Computed properties of SrCd2H6 (P-31m)

SrCd2H6 was derived from SrMg2H6 (P-31m) by replacing Mg by Cd.

r2SCAN: meta-GGA DFT (our DFT code), gave the structure
HSE06: hybrid DFT (our DFT code), at the r2SCAN geometry
PBEsol: plane-wave DFT (our DFT code), relaxed for itself

Computing times, on virtual CPUs of a shared Intel Xeon server
Method | k-points | One run
r2SCAN (our DFT code) | 6×6×5 | 52 s on 1 CPU
PBEsol (our DFT code) | 6×6×5 | 26 s on 1 CPU
SCAN+rVV10 (VASP) | 6×6×5 | not given
r2SCAN50 (VASP) | 3×3×3 | not given
HSE06 (our DFT code) | 3×3×3 | 67 s on 1 CPU
One run is the wall time to compute the 9-atom cell from scratch, at fixed geometry with those k-points, plus any analysis of its bands, orbitals and charges, which differs between methods.

A machine-learned potential finds that this structure, once disturbed, distorts and gains at least 62 meV per atom.

The crystal is trigonal (P-31m). Its primitive cell in POSCAR format:
SrCd2H6
1.0
-4.6011 0 2.6564
4.6011 0 2.6564
0 5.2232 0
H Cd Sr
6 2 1
Direct
0.3651 0 0.2821
0.6349 0 0.7179
0 0.3651 0.2821
0 0.6349 0.7179
0.6349 0.6349 0.2821
0.3651 0.3651 0.7179
0.3333 0.6667 0.5
0.6667 0.3333 0.5
0 0 0

Property | r2SCAN | HSE06 | PBEsol
Band gap (eV) | 1.74 | 2.40 | 1.05
Formation energy (eV/atom) | −0.017 | n/a | 0.019
Volume per atom (Å³) | 14.19 | n/a | 13.71
Mean static permittivity | 30.9 | n/a | n/a

In r2SCAN the gap is indirect; the valence edge is mainly H s; the conduction edge is mainly Cd s. r2SCAN50 typically makes a semiconductor's gap 2.2 eV too wide. The hybrid r2SCAN50 in the program VASP disagrees on the band gap, giving 5.13 eV. r2SCAN+D4 in our DFT code has no result, as its dispersion term jumps near this geometry. The cohesive energies that follow leave out zero-point motion and spin-orbit coupling. Auxiliary-field quantum Monte Carlo (AFQMC, in our DFT code with VASP) gives a cohesive energy of 1.96 ± 0.07 eV/atom at the r2SCAN geometry, while PBEsol gives 1.99, r2SCAN gives 2.01, Hartree-Fock gives 1.37 and the RPA on Hartree-Fock's orbitals gives 1.81.

At 0 K, r2SCAN finds no imaginary vibration at the zone centre, though the machine-learned potential PET-OMat-S+D3(BJ) finds it unstable, with imaginary vibration in a supercell of 72 atoms (down to 49i cm⁻¹).